Tetragonal Cu4InSn2Sb from first principles

This crystal was derived from Au4InSn2Sb (I4/mmm) by replacing Au by Cu.

Method
The geometry is from r2SCAN (our DFT code, 500 eV cutoff) under symmetry constraints. Values from the hybrid HSE06 (our DFT code), PBEsol (our DFT code) and the machine-learned potential PET-OMat-S follow a separate relaxation.

Computing times, on virtual CPUs of a shared AMD EPYC server
Method | k-points | One run
r2SCAN (our DFT code) | 9×9×9 | 86 s on 1 CPU
PBEsol (our DFT code) | 9×9×9 | 49 s on 1 CPU
r2SCAN+rVV10 (our DFT code) | 9×9×9 | 48 s on 1 CPU
HSE06 (our DFT code) | 7×7×7 | 56 s on 8 CPUs
PET-OMat-S | n/a | under 1 s on 1 CPU
One run is the wall time to compute the 8-atom cell from scratch, at fixed geometry with those k-points, plus any analysis of its bands, orbitals and charges, which differs between methods.

A machine-learned potential finds that this structure, once disturbed, distorts and gains at least 120 meV per atom. HSE06 tends to make a metal's bands too wide and its moments too large, so a GGA is often nearer to measurement. The density of states is a broadened average over interpolated bands, and can be 20% or more from the value at the Fermi level itself.

Structure
The crystal is tetragonal (I4/mmm). Its primitive cell in extended XYZ format, in Å:
8
Lattice="-2.6964 2.6964 5.3754 2.6964 -2.6964 5.3754 2.6964 2.6964 -5.3754" pbc="T T T"
In 0 0 0
Sn 0 2.696 2.688
Sn 2.696 0 2.688
Sb 0 0 5.375
Cu 0 2.696 0
Cu 2.696 0 0
Cu 0 0 2.674
Cu 0 0 8.077

Stability
At 0 K, PBEsol finds it unstable, with imaginary vibration at the zone centre (down to 41i cm⁻¹). In r2SCAN it is unstable against its elements.

Properties
Property | Method and value
Formation energy (eV/atom) | r2SCAN gives 0.247, HSE06 gives 0.217, PBEsol gives 0.198, PET-OMat-S gives 0.195
Volume per atom (Å³) | r2SCAN gives 19.54, HSE06 gives 20.00, PBEsol gives 19.07, PET-OMat-S gives 20.13
Density of states at E_F (states/eV per atom) | r2SCAN gives 0.43, HSE06 gives 0.44, PBEsol gives 0.44
Highest phonon at Γ (cm⁻¹) | PBEsol gives 184, PET-OMat-S gives 164

It has no band gap in r2SCAN. It has none in HSE06 either. VdW-DF2 in the program VASP disagrees on the volume per atom, giving 23.19 Å³.